Relaxed structures: Ga3P2As

In Ga3P2As, every Ga atom was replaced by Al or In. Each began in the structure of Ga3P2As, and the atoms and the lattice relaxed within its symmetry.

Al3P2As (I-4m2), relaxed in LDA (VASP):
{"group": "I-4m2", "cell": {"a": 3.897, "c": 16.518}, "sites": [["Al", "2b", 0, 0, 0.5], ["Al", "4e", 0, 0, 0.1628], ["As", "2d", 0, 0.5, 0.75], ["P", "4f", 0, 0.5, 0.0814]]}

In3P2As (I-4m2), relaxed in LDA (VASP):
{"group": "I-4m2", "cell": {"a": 4.173, "c": 17.688}, "sites": [["As", "2d", 0, 0.5, 0.75], ["In", "2b", 0, 0, 0.5], ["In", "4e", 0, 0, 0.1629], ["P", "4f", 0, 0.5, 0.0815]]}

Al3P2As (I-4m2), held on the lattice of Ga3P2As, relaxed in LDA (VASP):
{"group": "I-4m2", "cell": {"a": 3.866, "c": 16.39}, "sites": [["Al", "2b", 0, 0, 0.5], ["Al", "4e", 0, 0, 0.1627], ["As", "2d", 0, 0.5, 0.75], ["P", "4f", 0, 0.5, 0.0813]]}
